Relaxed structures: InGa2N3

In InGa2N3, every N atom was replaced by P, As or Sb. Each began in the structure of InGa2N3, and the atoms and the lattice relaxed within its symmetry.

InGa2N3 (P3m1), relaxed in LDA (CP2K):
{"group": "P3m1", "cell": {"a": 3.276, "c": 16.172}, "sites": [["Ga", "1a", 0, 0, 0.1626], ["Ga", "1a", 0, 0, 0.8477], ["Ga", "1b", "1/3", "2/3", 0.0051], ["Ga", "1b", "1/3", "2/3", 0.3198], ["In", "1a", 0, 0, 0.4914], ["In", "1b", "1/3", "2/3", 0.6768], ["N", "1a", 0, 0, 0.2824], ["N", "1a", 0, 0, 0.6229], ["N", "1a", 0, 0, 0.9676], ["N", "1b", "1/3", "2/3", 0.125], ["N", "1b", "1/3", "2/3", 0.4383], ["N", "1b", "1/3", "2/3", 0.8104]]}

InGa2P3 (P3m1), relaxed in PBEsol (VASP):
{"group": "P3m1", "cell": {"a": 3.932, "c": 19.541}, "sites": [["Ga", "1a", 0, 0, 0.1637], ["Ga", "1a", 0, 0, 0.8434], ["Ga", "1b", "1/3", "2/3", 0.0035], ["Ga", "1b", "1/3", "2/3", 0.3236], ["In", "1a", 0, 0, 0.4947], ["In", "1b", "1/3", "2/3", 0.6745], ["P", "1a", 0, 0, 0.2849], ["P", "1a", 0, 0, 0.6237], ["P", "1a", 0, 0, 0.9646], ["P", "1b", "1/3", "2/3", 0.1247], ["P", "1b", "1/3", "2/3", 0.444], ["P", "1b", "1/3", "2/3", 0.8046]]}

InGa2P3 (P3m1), relaxed in LDA (CP2K):
{"group": "P3m1", "cell": {"a": 3.905, "c": 19.435}, "sites": [["Ga", "1a", 0, 0, 0.1638], ["Ga", "1a", 0, 0, 0.8434], ["Ga", "1b", "1/3", "2/3", 0.0036], ["Ga", "1b", "1/3", "2/3", 0.3237], ["In", "1a", 0, 0, 0.4947], ["In", "1b", "1/3", "2/3", 0.6746], ["P", "1a", 0, 0, 0.2849], ["P", "1a", 0, 0, 0.6237], ["P", "1a", 0, 0, 0.9645], ["P", "1b", "1/3", "2/3", 0.1247], ["P", "1b", "1/3", "2/3", 0.4439], ["P", "1b", "1/3", "2/3", 0.8046]]}

InGa2As3 (P3m1), relaxed in PBEsol (VASP):
{"group": "P3m1", "cell": {"a": 4.09, "c": 20.338}, "sites": [["As", "1a", 0, 0, 0.2853], ["As", "1a", 0, 0, 0.6238], ["As", "1a", 0, 0, 0.9641], ["As", "1b", "1/3", "2/3", 0.1247], ["As", "1b", "1/3", "2/3", 0.4449], ["As", "1b", "1/3", "2/3", 0.8038], ["Ga", "1a", 0, 0, 0.1638], ["Ga", "1a", 0, 0, 0.8427], ["Ga", "1b", "1/3", "2/3", 0.0033], ["Ga", "1b", "1/3", "2/3", 0.3241], ["In", "1a", 0, 0, 0.4951], ["In", "1b", "1/3", "2/3", 0.6743]]}

InGa2As3 (P3m1), relaxed in LDA (CP2K):
{"group": "P3m1", "cell": {"a": 4.059, "c": 20.196}, "sites": [["As", "1a", 0, 0, 0.2852], ["As", "1a", 0, 0, 0.6238], ["As", "1a", 0, 0, 0.9642], ["As", "1b", "1/3", "2/3", 0.1247], ["As", "1b", "1/3", "2/3", 0.4448], ["As", "1b", "1/3", "2/3", 0.8039], ["Ga", "1a", 0, 0, 0.1638], ["Ga", "1a", 0, 0, 0.8427], ["Ga", "1b", "1/3", "2/3", 0.0033], ["Ga", "1b", "1/3", "2/3", 0.324], ["In", "1a", 0, 0, 0.4951], ["In", "1b", "1/3", "2/3", 0.6744]]}

InGa2Sb3 (P3m1), relaxed in PBEsol (VASP):
{"group": "P3m1", "cell": {"a": 4.409, "c": 21.824}, "sites": [["Ga", "1a", 0, 0, 0.1633], ["Ga", "1a", 0, 0, 0.842], ["Ga", "1b", "1/3", "2/3", 0.0027], ["Ga", "1b", "1/3", "2/3", 0.3241], ["In", "1a", 0, 0, 0.4958], ["In", "1b", "1/3", "2/3", 0.6742], ["Sb", "1a", 0, 0, 0.2856], ["Sb", "1a", 0, 0, 0.6243], ["Sb", "1a", 0, 0, 0.964], ["Sb", "1b", "1/3", "2/3", 0.1248], ["Sb", "1b", "1/3", "2/3", 0.446], ["Sb", "1b", "1/3", "2/3", 0.8032]]}

InGa2Sb3 (P3m1), relaxed in LDA (CP2K):
{"group": "P3m1", "cell": {"a": 4.368, "c": 21.639}, "sites": [["Ga", "1a", 0, 0, 0.1633], ["Ga", "1a", 0, 0, 0.842], ["Ga", "1b", "1/3", "2/3", 0.0028], ["Ga", "1b", "1/3", "2/3", 0.3241], ["In", "1a", 0, 0, 0.4958], ["In", "1b", "1/3", "2/3", 0.6742], ["Sb", "1a", 0, 0, 0.2856], ["Sb", "1a", 0, 0, 0.6243], ["Sb", "1a", 0, 0, 0.964], ["Sb", "1b", "1/3", "2/3", 0.1247], ["Sb", "1b", "1/3", "2/3", 0.446], ["Sb", "1b", "1/3", "2/3", 0.8032]]}
